Computed properties of SmCsSe2 (R-3m)

SmCsSe2 was modelled from SmTlSe2 (R-3m) by replacing Tl by Cs.

How was it computed?
The geometry is from PBEsol (our DFT code, 420 eV cutoff) under symmetry constraints. Single-point runs followed with AM05+U (VASP; U = 6 eV on Sm f). Values from the hybrid HSE06 (our DFT code) follow a separate relaxation.

Computing times, on virtual CPUs of a shared AMD EPYC server
Method | k-points | One run
PBEsol (our DFT code) | 10×10×10 | 2.5 min on 2 CPUs
AM05+U (VASP) | 10×10×10 | not given
SCAN+rVV10 (VASP) | 10×10×10 | not given
HISS (our DFT code) | 10×10×10 | 25 min on 16 CPUs
HSE06 (our DFT code) | 10×10×10 | 13 min on 16 CPUs
One run is the wall time to compute the 4-atom cell from scratch, at fixed geometry with those k-points, plus any analysis of its bands, orbitals and charges, which differs between methods.

PBEsol: Without U the 4f levels lie too near the Fermi level. HSE06: An open 4f shell can settle in one of several states, which need not be the lowest. AM05+U: An open 4f shell can settle in one of several states. HSE06 tends to make a metal's bands too wide and its moments too large, so a GGA is often nearer to measurement. The density of states is a broadened average over interpolated bands, and can be 20% or more from the value at the Fermi level itself. The spins were started parallel, and another order may lie lower.

Where are the atoms?
The crystal is trigonal (R-3m). Its primitive cell in extended XYZ format, in Å:
4
Lattice="-2.1598 3.7409 0 2.1598 3.7409 0 -2.1598 -1.247 -8.1662" pbc="T T T"
Se 0 2.494 -2.557
Se -2.16 3.741 -5.609
Sm -2.16 1.247 -4.083
Cs 0 0 0

What does the calculation predict?
Property | Method and value
Formation energy (eV/atom) | PBEsol gives −1.595
Spin moment per atom (μB) | PBEsol gives 1.25, HSE06 gives 1.25, AM05+U gives 1.27
Volume per atom (Å³) | PBEsol gives 32.99, HSE06 gives 34.99
Bulk modulus (GPa) | PBEsol gives 33
Density of states at E_F (states/eV per atom) | PBEsol gives 2.29, HSE06 gives 0.74, AM05+U gives 1.26
Shear modulus (GPa) | PBEsol gives 16

It has no band gap in PBEsol, and the states at the Fermi level are mainly Sm f. It has none in HISS or HSE06 either. r2SCAN in our DFT code has no result, as its electronic state failed the program's own checks.

What is known of its stability?
At 0 K, PBEsol finds no imaginary vibration at the zone centre.